Relaxed structures: TiRuNi2Si8

Hydrostatic pressure was applied to TiRuNi2Si8. The atoms and the lattice relaxed at each pressure.

TiRuNi2Si8 (P2/m), unstable to distortion according to a learned potential, relaxed in PBEsol (VASP):
{"group": "P2/m", "cell": {"a": 6.231, "b": 3.77, "c": 7.474, "beta": 105.14}, "sites": [["Ni", "1f", 0, 0.5, 0.5], ["Ni", "1g", 0.5, 0, 0.5], ["Ru", "1a", 0, 0, 0], ["Si", "2m", 0.12, 0, 0.3703], ["Si", "2m", 0.3952, 0, 0.1852], ["Si", "2n", 0.0927, 0.5, 0.8212], ["Si", "2n", 0.3839, 0.5, 0.6392], ["Ti", "1e", 0.5, 0.5, 0]]}

TiRuNi2Si8 (P2/m), at 2 GPa, relaxed in r2SCAN (VASP):
{"group": "P2/m", "cell": {"a": 6.23, "b": 3.752, "c": 7.475, "beta": 105.19}, "sites": [["Ni", "1f", 0, 0.5, 0.5], ["Ni", "1g", 0.5, 0, 0.5], ["Ru", "1a", 0, 0, 0], ["Si", "2m", 0.1197, 0, 0.369], ["Si", "2m", 0.3955, 0, 0.1875], ["Si", "2n", 0.0926, 0.5, 0.8185], ["Si", "2n", 0.3836, 0.5, 0.6393], ["Ti", "1e", 0.5, 0.5, 0]]}

TiRuNi2Si8 (P2/m), at 2 GPa, relaxed in PBEsol (VASP):
{"group": "P2/m", "cell": {"a": 6.196, "b": 3.757, "c": 7.445, "beta": 105.06}, "sites": [["Ni", "1f", 0, 0.5, 0.5], ["Ni", "1g", 0.5, 0, 0.5], ["Ru", "1a", 0, 0, 0], ["Si", "2m", 0.1198, 0, 0.3704], ["Si", "2m", 0.3956, 0, 0.185], ["Si", "2n", 0.0926, 0.5, 0.8211], ["Si", "2n", 0.3842, 0.5, 0.6391], ["Ti", "1e", 0.5, 0.5, 0]]}

TiRuNi2Si8 (P2/m), at 4 GPa, relaxed in r2SCAN (VASP):
{"group": "P2/m", "cell": {"a": 6.198, "b": 3.739, "c": 7.447, "beta": 105.13}, "sites": [["Ni", "1f", 0, 0.5, 0.5], ["Ni", "1g", 0.5, 0, 0.5], ["Ru", "1a", 0, 0, 0], ["Si", "2m", 0.1196, 0, 0.3692], ["Si", "2m", 0.3959, 0, 0.1873], ["Si", "2n", 0.0926, 0.5, 0.8185], ["Si", "2n", 0.3838, 0.5, 0.6391], ["Ti", "1e", 0.5, 0.5, 0]]}

TiRuNi2Si8 (P2/m), at 4 GPa, relaxed in PBEsol (VASP):
{"group": "P2/m", "cell": {"a": 6.162, "b": 3.745, "c": 7.418, "beta": 104.98}, "sites": [["Ni", "1f", 0, 0.5, 0.5], ["Ni", "1g", 0.5, 0, 0.5], ["Ru", "1a", 0, 0, 0], ["Si", "2m", 0.1196, 0, 0.3705], ["Si", "2m", 0.3961, 0, 0.1849], ["Si", "2n", 0.0925, 0.5, 0.821], ["Si", "2n", 0.3844, 0.5, 0.6391], ["Ti", "1e", 0.5, 0.5, 0]]}

TiRuNi2Si8 (P2/m), at 6 GPa, relaxed in r2SCAN (VASP):
{"group": "P2/m", "cell": {"a": 6.167, "b": 3.728, "c": 7.42, "beta": 105.07}, "sites": [["Ni", "1f", 0, 0.5, 0.5], ["Ni", "1g", 0.5, 0, 0.5], ["Ru", "1a", 0, 0, 0], ["Si", "2m", 0.1195, 0, 0.3694], ["Si", "2m", 0.3962, 0, 0.1871], ["Si", "2n", 0.0925, 0.5, 0.8186], ["Si", "2n", 0.3839, 0.5, 0.639], ["Ti", "1e", 0.5, 0.5, 0]]}

TiRuNi2Si8 (P2/m), at 6 GPa, relaxed in PBEsol (VASP):
{"group": "P2/m", "cell": {"a": 6.129, "b": 3.734, "c": 7.392, "beta": 104.9}, "sites": [["Ni", "1f", 0, 0.5, 0.5], ["Ni", "1g", 0.5, 0, 0.5], ["Ru", "1a", 0, 0, 0], ["Si", "2m", 0.1194, 0, 0.3705], ["Si", "2m", 0.3966, 0, 0.1847], ["Si", "2n", 0.0924, 0.5, 0.8209], ["Si", "2n", 0.3846, 0.5, 0.639], ["Ti", "1e", 0.5, 0.5, 0]]}
